Relaxed structures: Mo2SSeTe2

In Mo2SSeTe2, every Mo atom was replaced by Nb, Hf or Re. Each began in the structure of Mo2SSeTe2, and the atoms and the lattice relaxed within its symmetry.

Mo2SSeTe2 (P3m1), relaxed in LDA (Quantum ESPRESSO):
{"group": "P3m1", "cell": {"a": 3.331, "c": 12.976}, "sites": [["Mo", "1a", 0, 0, 0.7454], ["Mo", "1b", "1/3", "2/3", 0.2357], ["S", "1a", 0, 0, 0.1243], ["Se", "1b", "1/3", "2/3", 0.6216], ["Te", "1a", 0, 0, 0.3821], ["Te", "1b", "1/3", "2/3", 0.891]]}

Nb2SSeTe2 (P3m1), relaxed in PBE+D3(BJ) (VASP):
{"group": "P3m1", "cell": {"a": 3.49, "c": 12.962}, "sites": [["Nb", "1a", 0, 0, 0.7435], ["Nb", "1b", "1/3", "2/3", 0.2345], ["S", "1a", 0, 0, 0.1251], ["Se", "1b", "1/3", "2/3", 0.6188], ["Te", "1a", 0, 0, 0.3851], ["Te", "1b", "1/3", "2/3", 0.893]]}

Hf2SSeTe2 (P3m1), relaxed in PBE+D3(BJ) (VASP):
{"group": "P3m1", "cell": {"a": 3.697, "c": 13.137}, "sites": [["Hf", "1a", 0, 0, 0.7438], ["Hf", "1b", "1/3", "2/3", 0.231], ["S", "1a", 0, 0, 0.1262], ["Se", "1b", "1/3", "2/3", 0.6232], ["Te", "1a", 0, 0, 0.3825], ["Te", "1b", "1/3", "2/3", 0.8933]]}

Re2SSeTe2 (P3m1), unstable to distortion according to a learned potential, relaxed in PBE+D3(BJ) (VASP):
{"group": "P3m1", "cell": {"a": 3.272, "c": 13.246}, "sites": [["Re", "1a", 0, 0, 0.7447], ["Re", "1b", "1/3", "2/3", 0.2301], ["S", "1a", 0, 0, 0.1233], ["Se", "1b", "1/3", "2/3", 0.6213], ["Te", "1a", 0, 0, 0.3848], ["Te", "1b", "1/3", "2/3", 0.8958]]}

Re2SSeTe2 (P3m1), unstable to distortion according to a learned potential, relaxed in LDA (Quantum ESPRESSO):
{"group": "P3m1", "cell": {"a": 3.244, "c": 13.362}, "sites": [["Re", "1a", 0, 0, 0.7443], ["Re", "1b", "1/3", "2/3", 0.2293], ["S", "1a", 0, 0, 0.1247], ["Se", "1b", "1/3", "2/3", 0.624], ["Te", "1a", 0, 0, 0.3828], ["Te", "1b", "1/3", "2/3", 0.8949]]}

Hf2SSeTe2 (P3m1), held on the lattice of Mo2SSeTe2, relaxed in PBE+D3(BJ) (VASP):
{"group": "P3m1", "cell": {"a": 3.351, "c": 12.974}, "sites": [["Hf", "1a", 0, 0, 0.7409], ["Hf", "1b", "1/3", "2/3", 0.2317], ["S", "1a", 0, 0, 0.114], ["Se", "1b", "1/3", "2/3", 0.609], ["Te", "1a", 0, 0, 0.3977], ["Te", "1b", "1/3", "2/3", 0.9067]]}
